Relaxed structures: YSc2N3

In YSc2N3, every Sc atom was replaced by Al, Ga or In. Each began in the structure of YSc2N3, and the atoms and the lattice relaxed within its symmetry.

YAl2N3 (Immm), unstable to distortion according to a learned potential, relaxed in PBE (SIESTA):
{"group": "Immm", "cell": {"a": 3.059, "b": 4.618, "c": 9.241}, "sites": [["Al", "4i", 0, 0, 0.1693], ["N", "2b", 0, 0.5, 0.5], ["N", "4j", 0, 0.5, 0.1895], ["Y", "2c", 0, 0, 0.5]]}

YGa2N3 (Immm), unstable to distortion according to a learned potential, relaxed in PBE (SIESTA):
{"group": "Immm", "cell": {"a": 3.167, "b": 4.72, "c": 9.405}, "sites": [["Ga", "4i", 0, 0, 0.1703], ["N", "2b", 0, 0.5, 0.5], ["N", "4j", 0, 0.5, 0.1846], ["Y", "2c", 0, 0, 0.5]]}

YIn2N3 (Immm), relaxed in PBEsol (VASP):
{"group": "Immm", "cell": {"a": 3.347, "b": 4.798, "c": 9.839}, "sites": [["In", "4i", 0, 0, 0.168], ["N", "2b", 0, 0.5, 0.5], ["N", "4j", 0, 0.5, 0.171], ["Y", "2c", 0, 0, 0.5]]}

YIn2N3 (Immm), relaxed in PBE (SIESTA):
{"group": "Immm", "cell": {"a": 3.4, "b": 4.876, "c": 10.007}, "sites": [["In", "4i", 0, 0, 0.1685], ["N", "2b", 0, 0.5, 0.5], ["N", "4j", 0, 0.5, 0.1697], ["Y", "2c", 0, 0, 0.5]]}

YIn2N3 (Immm), held on the lattice of YSc2N3, relaxed in PBEsol (VASP):
{"group": "Immm", "cell": {"a": 3.25, "b": 4.628, "c": 9.775}, "sites": [["In", "4i", 0, 0, 0.1675], ["N", "2b", 0, 0.5, 0.5], ["N", "4j", 0, 0.5, 0.1714], ["Y", "2c", 0, 0, 0.5]]}
